Relaxed structures: PbSnSeTe

Shear strain was applied to PbSnSeTe between [110] and [001]. The strain is the decrease of the right angle between them, in hundredths of a radian. Indices refer to the conventional cell of the ordered crystal (P4/mmm). Only the atoms relaxed in the strained cells.

PbSnSeTe (P4/mmm), unstable to distortion according to a learned potential, relaxed in PBEsol (VASP):
{"group": "P4/mmm", "cell": {"a": 4.406, "c": 6.2}, "sites": [["Pb", "1a", 0, 0, 0], ["Se", "1b", 0, 0, 0.5], ["Sn", "1d", 0.5, 0.5, 0.5], ["Te", "1c", 0.5, 0.5, 0]]}

PbSnSeTe (P4/mmm), +1.2% shear strain between [110] and [001], relaxed in PBEsol (VASP):
{"group": "C2/m", "cell": {"a": 6.231, "b": 6.231, "c": 6.2, "beta": 90.69}, "sites": [["Pb", "2a", 0, 0, 0], ["Se", "2c", 0, 0, 0.5], ["Sn", "2d", 0, 0.5, 0.5], ["Te", "2b", 0, 0.5, 0]]}

PbSnSeTe (P4/mmm), +2.4% shear strain between [110] and [001], relaxed in PBEsol (VASP):
{"group": "C2/m", "cell": {"a": 6.232, "b": 6.231, "c": 6.2, "beta": 91.38}, "sites": [["Pb", "2a", 0, 0, 0], ["Se", "2c", 0, 0, 0.5], ["Sn", "2d", 0, 0.5, 0.5], ["Te", "2b", 0, 0.5, 0]]}

PbSnSeTe (P4/mmm), +3.6% shear strain between [110] and [001], relaxed in PBEsol (VASP):
{"group": "C2/m", "cell": {"a": 6.232, "b": 6.231, "c": 6.201, "beta": 92.06}, "sites": [["Pb", "2a", 0, 0, 0], ["Se", "2c", 0, 0, 0.5], ["Sn", "2d", 0, 0.5, 0.5], ["Te", "2b", 0, 0.5, 0]]}
